Al2B2N2SbAs (Cm)

This crystal was derived from GaBNSb (P3m1; itself made from GaN by substitution) by replacing 50% of the Sb by As in an ordered pattern, then replacing Ga by Al.

We optimised the atoms and lattice with plane-wave r2SCAN in our DFT code, keeping the symmetry. For comparison we relaxed it with PBEsol (our DFT code), the machine-learned potential PET-OMat-S and the hybrid HSE06 (our DFT code).

Computing times, on virtual CPUs of a shared AMD EPYC server
Method | k-points | One run
r2SCAN (our DFT code) | 11×7×11 | 2.5 min on 1 CPU
PBEsol (our DFT code) | 11×7×11 | 91 s on 1 CPU
r2SCAN+SOC (our DFT code) | 11×7×11 | 2.8 min on 2 CPUs
MS0 (VASP) | 11×7×11 | not given
HSE06 (our DFT code) | 9×6×9 | 1.9 min on 6 CPUs
HISS (our DFT code) | 9×6×9 | 66 s on 6 CPUs
PET-OMat-S | n/a | under 1 s on 1 CPU
One run is the wall time to compute the 8-atom cell from scratch, at fixed geometry with those k-points, plus any analysis of its bands, orbitals and charges, which differs between methods.

HSE06 tends to make a metal's bands too wide and its moments too large, so a GGA is often nearer to measurement. The density of states is a broadened average over interpolated bands, and can be 20% or more from the value at the Fermi level itself.

Monoclinic, Cm (No. 8), with a = 12.564 Å, b = 3.326 Å, c = 5.765 Å, β = 117.2°
B 2a (0.0288, 0, 0.688), 2a (0.5370, 0, 0.213)
N 2a (0.6800, 0, 0.345), 2a (0.1716, 0, 0.839)
Al 2a (0.2230, 0, 0.221), 2a (0.7098, 0, 0.711)
As 2a (0.4555, 0, 0.452)
Sb 2a (0.9442, 0, 0.949)

Property | r2SCAN | PBEsol | PET-OMat-S | HSE06
Formation energy (eV/atom) | −0.440 | −0.386 | −0.348 | −0.399
Volume per atom (Å³) | 13.39 | 13.33 | 13.74 | 13.30
Bulk modulus (GPa) | n/a | 133 | 118 | n/a
Density of states at E_F (states/eV per atom) | 0.03 | 0.05 | n/a | n/a
Shear modulus (GPa) | n/a | 84 | 77 | n/a
Debye temperature from elasticity (K) | n/a | 589 | 569 | n/a
Highest phonon at Γ (cm⁻¹) | 815 | 833 | 791 | n/a

It has no band gap in r2SCAN.

At 0 K, r2SCAN finds no imaginary vibration at the zone centre.